Relaxed structures: GdMn2Si2

In GdMn2Si2, a fraction x of the Gd atoms was replaced by Ce. Every composition used one cell of 15 atoms with 3 of these sites, and the atoms and the lattice relaxed.

CeMn2Si2 (I4/mmm), spin-polarized, relaxed in PBEsol (VASP):
{"group": "I4/mmm", "cell": {"a": 3.896, "c": 10.247}, "sites": [["Ce", "2a", 0, 0, 0], ["Mn", "4d", 0, 0.5, 0.25], ["Si", "4e", 0, 0, 0.3778]]}
